Monoclinic Li4Zn4As3P from first principles

This crystal was derived from LiZnAs (P63mc) by replacing 25% of the As by P in an ordered pattern.

We optimised the atoms and lattice with plane-wave HSE06 in our DFT code, keeping the symmetry. For comparison we relaxed it with r2SCAN (our DFT code) and the machine-learned potential MACE-MPA-0+D3(BJ).

Computing times, on virtual CPUs of a shared AMD EPYC server
Method | k-points | One run
HSE06 (our DFT code) | 4×4×4 | 91 s on 2 CPUs
r2SCAN (our DFT code) | 6×6×6 | 2.8 min on 1 CPU
r2SCAN+D3(BJ)-ATM (our DFT code) | 6×6×6 | 1.7 min on 1 CPU
MACE-MPA-0+D3(BJ) | n/a | under 1 s on 1 CPU
One run is the wall time to compute the 12-atom cell from scratch, at fixed geometry with those k-points, plus any analysis of its bands, orbitals and charges, which differs between methods. Semilocal runs correct the energies, forces and stresses of HSE06 (our DFT code) for a coarse k-mesh, and a single run's time leaves them out.

The formation energy's elemental references include orthorhombic P. The HSE06 k-mesh is coarse, which can put its gap about 0.05 eV off.

The crystal is monoclinic (Cm). Its primitive cell in extended XYZ format, in Å:
12
Lattice="-4.1211 0 0 0 7.1373 -0.0004 2.0606 -3.5683 -6.6966" pbc="T T T"
Li 0 -0.023 -0.082
Li -2.061 3.593 -0.05
Li -2.061 3.541 -3.338
Li 0 0.028 -3.464
Zn -2.061 -1.206 -5.312
Zn 0 2.397 -5.34
Zn 0 4.82 -1.912
Zn -2.061 1.125 -1.94
P -2.061 5.948 -1.139
As 0 2.376 -1.183
As 0 -2.376 -4.488
As -2.061 1.189 -4.538

Band gap (eV): HSE06 gives 1.48, r2SCAN gives 1.26
Formation energy (eV/atom): HSE06 gives −0.587, r2SCAN gives −0.596, MACE-MPA-0+D3(BJ) gives −0.512
Volume per atom (Å³): HSE06 gives 16.41, r2SCAN gives 16.18, MACE-MPA-0+D3(BJ) gives 15.89
Bulk modulus (GPa): MACE-MPA-0+D3(BJ) gives 71
Harmonic-mean electron mass (m_e): r2SCAN gives 0.158

VdW-DF2 in the program VASP disagrees on the volume per atom, giving 18.61 Å³. Local-orbital PBEsol in the program SIESTA disagrees on the band gap, giving 0.68 eV.

At 0 K, HSE06 finds no imaginary vibration at the zone centre. Its HSE06 energy of mixing from LiZnAs and LiZnP in the P63mc structure is +3 meV/atom.